Relaxed structures from a DFT study of Sc on In's site in In2O3 (Ia-3); C2-symmetric In site, neutral

They can include metastable forms, forms that only their symmetry keeps from distorting, and reference structures, such as a clean host or a free molecule. Many lattices were held, and may come from another functional.

A supercell with the defect (31 In, 48 O and 1 Sc atoms), relaxed in r2SCAN:
80
Lattice="0 0 -10.1756 0 10.1756 0 10.1756 0 0" pbc="T T T"
In 0.007 0.001 -10.167
In 5.08 0 -10.168
In 2.546 2.877 -10.168
In 2.549 7.983 -10.168
O 3.624 1.313 -9.162
O 6.51 3.741 -9.201
O 1.428 6.441 -9.203
O 8.753 8.834 -9.204
O 9.202 1.427 -8.831
O 0.971 3.663 -8.83
O 6.058 6.514 -8.834
O 4.101 8.765 -8.818
O 6.425 0.973 -8.748
O 3.743 4.11 -8.747
O 8.834 6.063 -8.749
O 1.366 9.236 -8.721
In 5.083 2.541 -7.967
In 0.008 7.642 -7.977
Sc 2.89 0 -7.632
In 7.972 0 -7.632
In 2.199 5.088 -7.632
In 7.29 5.088 -7.631
In 0.008 2.534 -7.286
In 5.082 7.635 -7.297
O 1.366 0.94 -6.542
O 8.834 4.113 -6.515
O 3.744 6.066 -6.516
O 6.425 9.203 -6.515
O 4.101 1.411 -6.446
O 6.058 3.662 -6.429
O 0.971 6.512 -6.433
O 9.202 8.749 -6.433
O 8.754 1.342 -6.06
O 1.428 3.734 -6.061
O 6.511 6.434 -6.061
O 3.624 8.863 -6.102
In 0.007 -0.001 -5.097
In 5.08 0 -5.095
In 2.549 2.192 -5.096
In 7.633 2.887 -5.088
In 0.001 5.087 -5.089
In 5.087 5.09 -5.087
In 2.546 7.299 -5.096
In 7.63 7.975 -5.087
O 6.512 1.344 -4.119
O 3.661 3.744 -4.118
O 8.749 6.432 -4.118
O 1.427 8.831 -4.113
O 0.973 1.425 -3.752
O 3.744 0.968 -3.665
O 9.205 3.661 -3.744
O 6.431 4.117 -3.661
O 1.345 6.061 -3.665
O 4.114 6.52 -3.748
O 6.052 8.751 -3.747
O 8.832 9.206 -3.664
In 5.087 2.543 -2.888
In 0.001 7.633 -2.887
In 2.2 0 -2.544
In 7.287 0 -2.544
In 2.884 5.088 -2.544
In 7.976 5.088 -2.544
In 0.001 2.543 -2.202
In 5.087 7.633 -2.199
O 8.832 0.97 -1.424
O 1.345 4.115 -1.423
O 6.432 6.058 -1.427
O 3.744 9.208 -1.423
O 6.053 1.424 -1.34
O 4.114 3.656 -1.34
O 9.206 6.515 -1.344
O 0.973 8.75 -1.336
O 1.428 1.344 -0.975
O 8.749 3.744 -0.971
O 3.661 6.432 -0.971
O 6.512 8.832 -0.969
In 7.63 2.201 0
In 0.001 5.089 0.001
In 5.088 5.086 -0.001
In 7.633 7.289 0

A supercell with the defect (63 In, 96 O and 1 Sc atoms), relaxed in r2SCAN:
160
Lattice="-10.1756 -10.1756 0 -10.1756 0 -10.1756 0 -10.1756 -10.1756" pbc="T T T"
O -11.597 -11.519 -19.38
O -14.294 -13.838 -19.008
O -16.606 -16.245 -18.924
In -13.062 -15.263 -17.807
In -12.375 -10.176 -17.807
In -15.264 -12.72 -17.463
In -10.167 -7.643 -17.462
O -16.608 -14.296 -16.691
O -13.919 -11.146 -16.689
O -8.808 -9.235 -16.718
O -16.25 -18.94 -16.621
O -14.292 -16.69 -16.606
O -11.145 -11.601 -16.609
O -18.925 -16.618 -16.235
O -13.838 -13.919 -16.234
O -11.597 -8.833 -16.234
In -12.718 -17.464 -15.262
In -15.263 -15.264 -15.262
In -17.808 -13.065 -15.264
In -12.718 -12.375 -15.263
In -10.166 -10.176 -15.272
In -7.626 -7.984 -15.271
In -10.176 -5.091 -15.264
O -13.839 -19.008 -14.296
O -16.69 -16.61 -14.294
O -11.601 -13.919 -14.293
O -8.746 -11.519 -14.29
O -13.837 -8.831 -14.291
O -11.144 -16.69 -13.92
O -16.235 -13.837 -13.919
O -14.292 -11.602 -13.918
O -9.202 -8.749 -13.927
O -11.147 -6.515 -13.92
O -13.918 -16.235 -13.836
O -19.008 -14.294 -13.838
O -8.83 -14.289 -13.84
O -11.517 -11.144 -13.84
O -6.431 -9.209 -13.839
In -15.264 -17.808 -13.065
In -10.175 -12.719 -13.064
In -17.463 -15.263 -12.72
In -12.374 -15.263 -12.72
In -13.063 -10.177 -12.718
In -7.975 -10.175 -12.719
In -2.888 -10.174 -12.721
In -12.376 -5.088 -12.72
In -10.175 -17.808 -12.375
In -15.264 -12.719 -12.375
In -5.088 -12.719 -12.377
In -10.175 -7.632 -12.378
O -11.517 -19.383 -11.6
O -8.829 -16.238 -11.599
O -13.919 -14.292 -11.603
O -16.606 -11.143 -11.6
O -6.432 -11.147 -11.601
O -11.521 -9.203 -11.602
O -8.832 -6.057 -11.601
O -11.145 -13.838 -11.52
O -19.377 -11.602 -11.513
O -9.205 -11.6 -11.519
O -14.299 -8.751 -11.515
O -4.117 -8.749 -11.521
O -6.059 -6.514 -11.52
O -11.147 -3.661 -11.52
O -11.601 -16.608 -11.146
O -16.69 -13.917 -11.145
O -6.514 -13.922 -11.147
O -13.839 -11.519 -11.143
O -3.661 -11.52 -11.148
O -8.751 -8.83 -11.148
O -11.602 -6.431 -11.147
In -7.628 -17.476 -10.168
In -15.263 -15.263 -10.177
In -10.173 -15.266 -10.175
In -12.719 -13.063 -10.177
In -17.802 -12.367 -10.168
In -7.632 -12.377 -10.176
In -15.271 -10.176 -10.168
In -10.177 -10.175 -10.175
In -5.088 -10.175 -10.176
In -12.722 -7.974 -10.176
In -2.542 -7.976 -10.176
In -7.632 -7.286 -10.175
In -15.263 -5.091 -10.175
In -10.176 -5.084 -10.175
In -12.719 -2.886 -10.174
In -10.166 0.001 -10.167
O -8.747 -13.921 -9.203
O -11.603 -11.519 -9.204
O -16.726 -8.864 -9.161
O -6.515 -8.831 -9.205
O -13.839 -6.434 -9.202
O -3.662 -6.432 -9.205
O -8.749 -3.733 -9.204
O -9.203 -16.692 -8.831
O -11.519 -14.293 -8.75
O -14.292 -13.836 -8.834
O -16.25 -11.587 -8.818
O -6.058 -11.602 -8.831
O -0.97 -8.75 -8.83
O -11.149 -8.749 -8.832
O -9.205 -6.509 -8.831
O -8.832 -11.147 -8.749
O -13.926 -9.203 -8.748
O -3.744 -9.205 -8.75
O -6.432 -6.056 -8.748
O -11.518 -4.113 -8.748
O -8.808 -0.94 -8.722
In -10.176 -12.721 -7.975
In -15.268 -7.636 -7.966
In -5.088 -7.631 -7.976
In -10.167 -2.533 -7.978
In -7.975 -15.268 -7.632
Sc -17.461 -10.176 -7.632
In -12.379 -10.176 -7.632
In -7.288 -10.176 -7.632
In -7.975 -5.083 -7.632
In -2.886 -5.088 -7.632
In -10.176 -7.631 -7.289
In -5.093 -2.54 -7.297
O -13.926 -11.148 -6.516
O -8.832 -9.204 -6.514
O -11.519 -6.059 -6.513
O -1.342 -6.062 -6.516
O -6.431 -4.107 -6.515
O -9.205 -13.842 -6.432
O -11.149 -11.603 -6.432
O -6.059 -8.75 -6.432
O -4.118 -6.513 -6.432
O -9.204 -3.659 -6.433
O -6.515 -11.521 -6.058
O -11.603 -8.833 -6.06
O -8.747 -6.43 -6.06
O -3.664 -3.742 -6.062
O -6.551 -1.312 -6.102
In -12.722 -12.377 -5.087
In -10.177 -10.176 -5.088
In -5.087 -10.176 -5.087
In -7.632 -7.974 -5.088
In -2.543 -7.289 -5.089
In -10.173 -5.086 -5.088
In -5.088 -5.085 -5.088
In -7.628 -2.876 -5.095
In -5.095 0 -5.096
O -8.751 -11.521 -4.115
O -6.513 -6.43 -4.116
O -1.427 -3.745 -4.117
O -11.521 -11.148 -3.662
O -6.432 -9.204 -3.663
O -9.205 -8.75 -3.745
O -3.744 -6.058 -3.662
O -6.061 -3.656 -3.748
O -4.123 -1.424 -3.749
In -10.175 -12.719 -2.885
In -5.088 -7.632 -2.887
In -7.975 -10.176 -2.545
In -7.291 -5.088 -2.544
O -3.744 -4.117 -1.426
O -6.061 -6.52 -1.34
O -8.746 -8.832 -0.973

A supercell with the defect (31 In, 48 O and 1 Sc atoms), relaxed in HSE06:
80
Lattice="0 0 -10.1514 0 10.1514 0 10.1514 0 0" pbc="T T T"
In 0.008 0.001 -10.143
In 5.069 0 -10.144
In 2.54 2.872 -10.144
In 2.543 7.965 -10.144
O 6.494 3.732 -9.178
O 1.424 6.427 -9.179
O 8.734 8.812 -9.18
O 3.619 1.313 -9.141
O 9.179 1.422 -8.809
O 0.971 3.656 -8.808
O 6.046 6.497 -8.812
O 4.09 8.745 -8.797
O 6.412 0.972 -8.729
O 3.734 4.099 -8.728
O 8.812 6.05 -8.73
O 1.363 9.211 -8.702
In 0.008 7.623 -7.959
In 5.071 2.535 -7.949
Sc 2.885 0 -7.614
In 7.955 0 -7.614
In 2.194 5.076 -7.614
In 7.272 5.076 -7.613
In 0.009 2.528 -7.268
In 5.071 7.616 -7.278
O 1.364 0.941 -6.525
O 8.812 4.102 -6.498
O 3.735 6.053 -6.5
O 6.412 9.179 -6.498
O 4.091 1.406 -6.431
O 6.045 3.654 -6.415
O 0.971 6.495 -6.419
O 9.179 8.729 -6.418
O 3.619 8.839 -6.087
O 8.735 1.34 -6.047
O 1.424 3.725 -6.048
O 6.495 6.419 -6.048
In 5.069 0 -5.083
In 2.543 2.186 -5.084
In 7.615 2.881 -5.076
In 0.002 5.075 -5.077
In 5.076 5.078 -5.075
In 2.54 7.28 -5.083
In 7.613 7.957 -5.075
In 0.008 10.15 -5.085
O 6.496 1.341 -4.107
O 3.654 3.734 -4.106
O 8.73 6.417 -4.106
O 1.423 8.809 -4.101
O 3.735 0.967 -3.658
O 0.973 1.421 -3.742
O 9.182 3.653 -3.734
O 6.418 4.106 -3.653
O 1.343 6.047 -3.657
O 4.103 6.503 -3.738
O 6.04 8.732 -3.737
O 8.811 9.182 -3.656
In 5.075 2.537 -2.883
In 0.001 7.615 -2.881
In 2.194 0 -2.538
In 7.269 0 -2.538
In 2.879 5.076 -2.538
In 7.959 5.076 -2.538
In 0.001 2.537 -2.195
In 5.075 7.614 -2.193
O 8.811 0.969 -1.42
O 1.343 4.104 -1.418
O 6.418 6.046 -1.422
O 3.735 9.185 -1.419
O 6.041 1.42 -1.338
O 4.103 3.648 -1.338
O 9.183 6.498 -1.342
O 0.973 8.731 -1.334
O 1.424 1.342 -0.974
O 8.73 3.734 -0.97
O 3.655 6.418 -0.97
O 6.496 8.81 -0.968
In 7.613 2.194 0
In 0.002 5.077 0.001
In 5.076 5.073 -0.001
In 7.615 7.27 0

A supercell with the defect (31 In, 48 O and 1 Sc atoms), relaxed in PBEsol:
80
Lattice="0 0 -10.1698 0 10.1698 0 10.1698 0 0" pbc="T T T"
In 0.009 0.001 -10.16
In 5.077 -0.001 -10.161
In 2.546 2.876 -10.16
In 0.002 5.086 -10.169
In 2.548 7.982 -10.161
O 6.505 3.738 -9.195
O 1.427 6.439 -9.196
O 8.75 8.828 -9.197
O 3.619 1.307 -9.149
O 9.196 1.424 -8.825
O 0.972 3.662 -8.824
O 6.057 6.508 -8.829
O 4.094 8.764 -8.81
O 6.422 0.973 -8.744
O 3.742 4.105 -8.743
O 8.83 6.061 -8.746
O 1.368 9.235 -8.713
In 5.08 2.539 -7.963
In 0.01 7.639 -7.975
Sc 2.89 0 -7.628
In 7.97 0 -7.627
In 2.197 5.085 -7.627
In 7.285 5.085 -7.627
In 0.01 2.531 -7.279
In 5.08 7.631 -7.293
O 1.369 0.935 -6.542
O 8.83 4.109 -6.509
O 3.743 6.065 -6.512
O 6.422 9.196 -6.509
O 4.095 1.406 -6.445
O 6.056 3.661 -6.425
O 0.973 6.506 -6.43
O 9.196 8.746 -6.43
O 8.751 1.342 -6.058
O 1.427 3.73 -6.058
O 6.506 6.431 -6.06
O 3.619 8.863 -6.107
In 0.009 -0.001 -5.095
In 5.077 0.001 -5.094
In 2.549 2.188 -5.094
In 7.629 2.887 -5.085
In 0.002 5.084 -5.086
In 5.085 5.088 -5.084
In 2.546 7.295 -5.095
In 7.626 7.973 -5.084
O 6.507 1.343 -4.115
O 3.661 3.741 -4.114
O 8.746 6.428 -4.114
O 1.426 8.826 -4.11
O 0.975 1.423 -3.75
O 3.742 0.968 -3.666
O 9.2 3.661 -3.741
O 6.429 4.114 -3.66
O 1.345 6.059 -3.665
O 4.111 6.516 -3.746
O 6.049 8.748 -3.745
O 8.828 9.2 -3.663
In 5.085 2.542 -2.889
In 0.002 7.629 -2.887
In 2.198 0 -2.542
In 7.281 0 -2.542
In 2.885 5.085 -2.543
In 7.975 5.085 -2.542
In 0.002 2.541 -2.199
In 5.084 7.628 -2.195
O 8.828 0.97 -1.421
O 1.345 4.111 -1.419
O 6.429 6.056 -1.425
O 3.742 9.202 -1.42
O 6.05 1.421 -1.339
O 4.11 3.654 -1.339
O 9.201 6.51 -1.344
O 0.975 8.747 -1.335
O 1.426 1.343 -0.975
O 8.746 3.742 -0.971
O 3.662 6.429 -0.971
O 6.507 8.827 -0.969
In 7.626 2.197 0
In 5.085 5.082 -0.001
In 7.629 7.282 0
